Tetragonal MgBe2ZnS4 from first principles

MgBe2ZnS4 was built from MgCd2ZnSe4 (P-42m; itself made from Cd3ZnSe4 by substitution) by replacing Cd by Be, then replacing Se by S.

How was it computed?
Our DFT code relaxed the cell in r2SCAN, with our DFT code's soft PAW datasets, plane waves to 500 eV, Gaussian smearing of 0.02 eV. That geometry also served for the hybrid HSE06 (VASP). A copy was also relaxed with PBEsol (our DFT code).

Computing times, on virtual CPUs of a shared AMD EPYC server
Method | k-points | One run
r2SCAN (our DFT code) | 4×4×4 | 18 s on 1 CPU
PBEsol (our DFT code) | 4×4×4 | 14 s on 1 CPU
r2SCAN+D3(BJ)-ATM (our DFT code) | 4×4×4 | 10 s on 1 CPU
mBEEF (VASP) | 4×4×4 | not given
HSE06 (VASP) | 3×3×2 | not given
DD-RSH-CAM (our DFT code) | 3×3×2 | 32 s on 1 CPU
HSE06+BSE (VASP) | 5×5×5 | not given
One run is the wall time to compute the 8-atom cell from scratch, at fixed geometry with those k-points, plus any analysis of its bands, orbitals and charges, which differs between methods. One run of DD-RSH-CAM (our DFT code) leaves out the run for its permittivity. The time of a method with +BSE in its name includes its semilocal bands and screening, but not the run whose gap it borrows.

The formation energy's elemental references include the S8 molecule.

Where are the atoms?
The crystal is tetragonal (P-42m). Its primitive cell in extended XYZ format, in Å:
8
Lattice="5.1453 0 0 0 5.1453 0 0 0 5.3146" pbc="T T T"
Mg 2.573 2.573 0
Zn 0 0 0
S 3.884 3.884 1.503
S 3.884 1.261 3.811
S 1.261 3.884 3.811
S 1.261 1.261 1.503
Be 0 2.573 2.657
Be 2.573 0 2.657

Mg has 4 S at 2.39 Å; Be has 4 S at 2.15 Å; Zn has 4 S at 2.33 Å.

What is known of its stability?
At 0 K, r2SCAN finds no imaginary vibration at the zone centre.

What does the calculation predict?
Band gap (eV): r2SCAN gives 3.68, HSE06 gives 4.25, PBEsol gives 3.05
Formation energy (eV/atom): r2SCAN gives −1.221, PBEsol gives −1.057
Volume per atom (Å³): r2SCAN gives 17.59, PBEsol gives 17.30
Mean static permittivity: r2SCAN gives 7.7, PBEsol gives 8.0
Bulk modulus (GPa): PBEsol gives 80
Harmonic-mean electron mass (m_e): r2SCAN gives 0.503, PBEsol gives 0.529

In r2SCAN the gap is direct; the valence edge is mainly S p. Excitons were added by the Bethe-Salpeter equation (HSE06+BSE, in VASP), on r2SCAN bands moved rigidly to the gap of HSE06. The equation's k-mesh and limited bands can put its refractive index 5% off, or 10% near the absorption edge. HSE06's gap is often 1 to 3 eV too narrow in a wide-gap crystal, and about 1 eV in a thin film, which puts the excitons too low by as much, and an index up to 15% too high. In HSE06+BSE, the mean refractive index at 589 nm is 2.44.